Crystal record: Ba3Nb2VO9 (P-3m1)

The starting structure is that of Ba3MnNb2O9 (P-3m1), with Mn replaced by V.

Method
VASP relaxed the atoms and the lattice in PBE+U, with PBE PAW potentials (O, V_pv, Nb_pv, Ba_sv_GW), a 520 eV cutoff, Gaussian smearing of 0.05 eV, U = 3.25 eV on V d and 5×5×3 k-points along the computed cell's own vectors. r2SCAN was run once at that geometry, with no U, from the same starting spins. The spins are collinear and spin–orbit coupling is left out, so no moment has an orbital part. An atom's moment is the part within a sphere round it, so the atoms' moments needn't add up to the cell's. In a test, such moments on V to Ni lay typically 0.2 to 0.4 μB from measured ordered moments.

Computing times, on virtual CPUs of a shared Intel Xeon server
Method | k-points | Work | Runs | Total CPU time
PBE+U (VASP) | 5×5×3 | 1 cell of 15 atoms, relaxed | 2 | 12 min
r2SCAN (VASP) | 5×5×3 | 1 cell of 15 atoms, fixed geometry | 1 | 16 min
A total includes any relaxation, mostly from another method's geometry, and further runs for band edges, spin states, other properties or references, whose cells and meshes can differ.

The PBE+U formation energy is against the pure elements, each relaxed by the same method but with no U on V. It includes the fitted corrections of Wang et al. (2021) that the Materials Project uses: −0.687 eV for each O and −1.700 eV for each V. In a test on known compounds, such values lay typically 0.05 eV per atom from measured enthalpies, and over 0.18 in one case of ten. It doesn't show whether the crystal is stable against other compounds.

Results
Net spin moment of the 15-atom cell: PBE+U gives 3.00 μB, r2SCAN gives 3.00 μB
Formation energy: PBE+U gives −3.196 eV/atom
Volume: PBE+U gives 14.21 Å³ per atom

In PBE+U the state given has parallel spins, and a gap at the computed k-points. Its spins started with sizes of 3 μB on V and 0.6 μB on Nb. The crystal was relaxed from a start with parallel spins. No other order was tried, so the true one is left open. The relaxation kept the symmetry of the atoms and their starting spins. Any distortions of under 0.02 Å were then averaged out.

Structure
The crystal is trigonal, P-3m1 (No. 164), with a = 5.853 Å, c = 7.187 Å. These and the sites are of the conventional cell, and the computed one has 15 atoms.

Element | Site | Position | Spin moment in PBE+U (μB) | Spin moment in r2SCAN (μB)
O | 3e | 0, 1/2, 0 | 0.00 | 0.00
O | 6i | 0.1711, 0.3421, 0.3260 | −0.01 | −0.01
V | 1b | 0, 0, 1/2 | 2.47 | 2.34
Nb | 2d | 1/3, 2/3, 0.1771 | 0.13 | 0.19
Ba | 1a | 0, 0, 0 | 0.00 | 0.00
Ba | 2d | 2/3, 1/3, 0.3334 | 0.00 | 0.00